Relaxed structures: BaTiO3

In BaTiO3, every Ba atom was replaced by Sr or Pb. Each began in the structure of BaTiO3, and the atoms and the lattice relaxed within its symmetry.

SrTiO3 (Pm-3m), held on the lattice of BaTiO3, relaxed in PBE (VASP):
{"group": "Pm-3m", "cell": {"a": 4.022}, "sites": [["O", "3c", 0, 0.5, 0.5], ["Sr", "1a", 0, 0, 0], ["Ti", "1b", 0.5, 0.5, 0.5]]}

SrTiO3 (Pm-3m), held on the lattice of BaTiO3, relaxed in optB88-vdW (SIESTA):
{"group": "Pm-3m", "cell": {"a": 4.021}, "sites": [["O", "3c", 0, 0.5, 0.5], ["Sr", "1a", 0, 0, 0], ["Ti", "1b", 0.5, 0.5, 0.5]]}
